Relaxed structures: HfZrO4

In HfZrO4, one Hf atom in 4 was replaced by Ti, Cu or Ta. All runs used one cell of 24 atoms, in which the atoms and the lattice relaxed.

Ti substituting for Hf in HfZrO4 (I41/a), 1 in 4, relaxed in PBEsol (VASP):
24
Lattice="3.4885 0.0071 5.184 -3.4885 -0.0071 5.184 -0.0142 -7.2628 0" pbc="T T T"
Hf -0.009 -0.047 0.064
O 0.116 -5.462 0.931
O -0.112 -1.826 1.098
Zr -1.748 -1.819 2.687
O -0.231 -5.524 3.485
O 0.15 -1.781 3.703
O 1.772 -6.991 4.17
O 1.695 -3.896 4.17
O -1.711 -3.357 4.214
O -1.785 -0.281 4.214
Zr -0.019 -7.253 5.171
Hf 0.002 -3.585 5.248
O -0.137 -5.432 6.115
O 0.105 -1.806 6.282
O 1.734 -7.162 6.788
O 1.733 -3.725 6.788
O -1.743 -3.591 6.751
O -1.753 -0.047 6.751
Ti 1.734 -5.444 7.615
Hf -1.748 -1.819 7.689
Zr -1.755 -5.451 7.757
O 0.21 -5.37 8.669
O -0.157 -1.85 8.887
Zr -0.003 -3.642 10.355

Cu substituting for Hf in HfZrO4 (I41/a), 1 in 4, spin-polarized, relaxed in PBEsol (VASP):
24
Lattice="3.5696 -0.0742 5.0711 -3.8689 -0.0419 5.28 0.032 -6.8655 0.0775" pbc="T T T"
O 0.211 -5.181 0.991
O -0.508 -1.662 0.981
Hf 1.789 -1.723 2.81
Cu -1.965 -5.086 3.084
O -0.076 -5.198 3.594
O -0.038 -1.822 3.657
O 1.804 -3.574 4.128
O 1.841 -6.822 4.248
O -1.919 -3.536 4.208
O -1.886 -0.213 4.292
Hf 0.021 -3.524 5.158
Hf -3.684 -0.08 5.21
Zr 0.018 -6.858 5.281
Zr -3.766 -3.484 5.306
O -0.649 -5.151 6.137
O 0.038 -1.778 6.213
O 1.573 -3.711 6.734
O -2.229 -3.269 6.807
O -2.204 -0.245 6.826
O 1.462 -6.633 6.985
Zr 1.649 -1.744 7.695
Zr -2.105 -5.191 7.763
O -0.181 -5.301 8.766
O -0.199 -1.849 8.838

Ta substituting for Hf in HfZrO4 (I41/a), 1 in 4, spin-polarized, relaxed in PBEsol (VASP):
24
Lattice="3.571 -0.0005 5.1393 -3.571 0.0005 5.1393 0.001 -7.1436 0" pbc="T T T"
O 0.063 -5.371 1.033
O -0.076 -1.773 1.05
Zr -1.785 -1.786 2.583
Hf 1.786 -1.786 2.577
O -0.064 -5.362 3.579
O 0.05 -1.788 3.628
O 1.802 -7.068 4.105
O 1.77 -3.648 4.105
O -1.771 -3.507 4.09
O -1.8 -0.064 4.09
Zr -3.565 -3.571 5.138
Hf -0.006 -3.566 5.141
Hf -3.564 -0.005 5.141
Zr -0.005 0 5.138
O -0.061 -5.344 6.172
O 0.076 -1.799 6.19
O 1.79 -7.081 6.692
O 1.783 -3.634 6.692
O -1.781 -3.521 6.658
O -1.789 -0.05 6.658
Zr -1.785 -5.357 7.697
Ta 1.786 -5.358 7.701
O 0.066 -5.353 8.718
O -0.049 -1.784 8.767
